Computed properties of WMo3P6Sb2 (Cm)

WMo3P6Sb2 was derived from WMo3P6As2 (Cm; itself made from Mo2P3As by substitution) by replacing As by Sb.

Method
Structure relaxed by r2SCAN in our DFT code. Relaxed separately: the hybrid HSE06 (our DFT code) and PBEsol (our DFT code).

Computing times, on virtual CPUs of a shared AMD EPYC server
Method | k-points | One run
r2SCAN (our DFT code) | 10×10×3 | 3.3 min on 1 CPU
PBEsol (our DFT code) | 10×10×3 | 2 min on 1 CPU
r2SCAN+rVV10 (VASP) | 10×10×3 | not given
HSE06 (our DFT code) | 10×10×3 | 1.9 min on 8 CPUs
One run is the wall time to compute the 12-atom cell from scratch, at fixed geometry with those k-points, plus any analysis of its bands, orbitals and charges, which differs between methods.

The formation energy's elemental references include orthorhombic P. HSE06 tends to make a metal's bands too wide and its moments too large, so a GGA is often nearer to measurement. The density of states is a broadened average over interpolated bands, and can be 20% or more from the value at the Fermi level itself.

Properties
Property | Method and value
Formation energy (eV/atom) | r2SCAN gives −0.302, HSE06 gives −0.357, PBEsol gives −0.377
Volume per atom (Å³) | r2SCAN gives 16.42, HSE06 gives 16.05, PBEsol gives 16.00
Bulk modulus (GPa) | r2SCAN gives 159, PBEsol gives 170
Density of states within 0.4 eV of E_F (states/eV per atom) | r2SCAN gives 0.19, HSE06 gives 0.13, PBEsol gives 0.22
Shear modulus (GPa) | r2SCAN gives 111, PBEsol gives 112
Debye temperature from elasticity (K) | r2SCAN gives 495, PBEsol gives 497

It has no band gap in r2SCAN. It has none in HSE06 either. GAM in the program VASP disagrees on the formation energy, giving −0.020 eV/atom.

Stability
At 0 K, PBEsol finds no imaginary vibration at the zone centre.

Structure
Monoclinic, Cm (No. 8), with a = 11.729 Å, b = 3.222 Å, c = 10.437 Å, β = 92.0°
P 2a (0.6942, 0, 0.4016), 2a (0.4412, 0, 0.3197), 2a (0.5671, 0, 0.0589), 2a (0.6934, 0, 0.9005), 2a (0.4409, 0, 0.8184), 2a (0.5681, 0, 0.5595)
Sb 2a (0.2945, 0, 0.1485), 2a (0.2942, 0, 0.6480)
Mo 2a (0.0877, 0, 0.2522), 2a (0.9157, 0, 0.4920), 2a (0.9158, 0, 0.9913)
W 2a (0.0872, 0, 0.7515)